Relaxed structures: Fe2PtPdNi8

A uniaxial stress strained Fe2PtPdNi8 along [001]. Positive strain is tensile. Indices refer to the conventional cell of the ordered crystal (Pm). The atoms and the rest of the lattice relaxed, so that the only stress is the imposed one.

Fe2PtPdNi8 (Pm), -1.5% uniaxial strain along [001], spin-polarized, relaxed in PBE (VASP):
{"group": "Pm", "cell": {"a": 5.134, "b": 3.633, "c": 7.985, "beta": 107.18}, "sites": [["Fe", "1a", 0.3499, 0, 0.6742], ["Fe", "1a", 0.9984, 0, 0.9992], ["Ni", "1a", 0.1616, 0, 0.325], ["Ni", "1a", 0.495, 0, 0.9916], ["Ni", "1a", 0.8359, 0, 0.6792], ["Ni", "1b", 0.1701, 0.5, 0.8406], ["Ni", "1b", 0.3203, 0.5, 0.159], ["Ni", "1b", 0.5057, 0.5, 0.5092], ["Ni", "1b", 0.6678, 0.5, 0.8343], ["Ni", "1b", 0.83, 0.5, 0.154], ["Pd", "1b", 0.013, 0.5, 0.5077], ["Pt", "1a", 0.6525, 0, 0.3259]]}

Fe2PtPdNi8 (Pm), -3% uniaxial strain along [001], spin-polarized, relaxed in PBE (VASP):
{"group": "Pm", "cell": {"a": 5.125, "b": 3.665, "c": 7.863, "beta": 106.31}, "sites": [["Fe", "1a", 0.3481, 0, 0.6729], ["Fe", "1a", 0.9985, 0, 0.9994], ["Ni", "1a", 0.1624, 0, 0.3251], ["Ni", "1a", 0.4941, 0, 0.991], ["Ni", "1a", 0.8355, 0, 0.6793], ["Ni", "1b", 0.17, 0.5, 0.8412], ["Ni", "1b", 0.323, 0.5, 0.1611], ["Ni", "1b", 0.5048, 0.5, 0.5088], ["Ni", "1b", 0.6667, 0.5, 0.8338], ["Ni", "1b", 0.8313, 0.5, 0.1539], ["Pd", "1b", 0.0119, 0.5, 0.5068], ["Pt", "1a", 0.6538, 0, 0.3265]]}

Fe2PtPdNi8 (Pm), -4.5% uniaxial strain along [001], spin-polarized, relaxed in PBE (VASP):
{"group": "Pm", "cell": {"a": 5.114, "b": 3.699, "c": 7.743, "beta": 105.2}, "sites": [["Fe", "1a", 0.3458, 0, 0.6716], ["Fe", "1a", 0.9983, 0, 0.9996], ["Ni", "1a", 0.1635, 0, 0.3251], ["Ni", "1a", 0.4928, 0, 0.9904], ["Ni", "1a", 0.8347, 0, 0.6796], ["Ni", "1b", 0.1695, 0.5, 0.8418], ["Ni", "1b", 0.3266, 0.5, 0.1631], ["Ni", "1b", 0.5038, 0.5, 0.5086], ["Ni", "1b", 0.6654, 0.5, 0.8335], ["Ni", "1b", 0.8334, 0.5, 0.1537], ["Pd", "1b", 0.0106, 0.5, 0.506], ["Pt", "1a", 0.6555, 0, 0.327]]}

Fe2PtPdNi8 (Pm), -4.5% uniaxial strain along [001], other dimensions held, spin-polarized, relaxed in PBE (VASP):
{"group": "Pm", "cell": {"a": 5.12, "b": 3.601, "c": 7.741, "beta": 107.07}, "sites": [["Fe", "1a", 0.3487, 0, 0.6724], ["Fe", "1a", 0.9987, 0, 0.9995], ["Ni", "1a", 0.1636, 0, 0.3261], ["Ni", "1a", 0.4943, 0, 0.9907], ["Ni", "1a", 0.8351, 0, 0.6791], ["Ni", "1b", 0.1701, 0.5, 0.8412], ["Ni", "1b", 0.3212, 0.5, 0.1613], ["Ni", "1b", 0.5031, 0.5, 0.508], ["Ni", "1b", 0.667, 0.5, 0.8338], ["Ni", "1b", 0.8323, 0.5, 0.1544], ["Pd", "1b", 0.0124, 0.5, 0.5069], ["Pt", "1a", 0.6536, 0, 0.3266]]}
